Relaxed structures: GeSiO4

In GeSiO4, every Si atom was replaced by Sn or Hf. Each began in the structure of GeSiO4, and the atoms and the lattice relaxed within its symmetry.

GeSnO4 (P21), relaxed in PBE (Quantum ESPRESSO):
{"group": "P2_1", "cell": {"a": 5.213, "b": 4.89, "c": 7.993, "beta": 90.14}, "sites": [["Ge", "2a", 0.0792, 0.164, 0.1148], ["O", "2a", 0.0296, 0.8105, 0.0756], ["O", "2a", 0.061, 0.7609, 0.6926], ["O", "2a", 0.4102, 0.2249, 0.1448], ["O", "2a", 0.4732, 0.2183, 0.5896], ["Sn", "2a", 0.4275, 0.8213, 0.641]]}
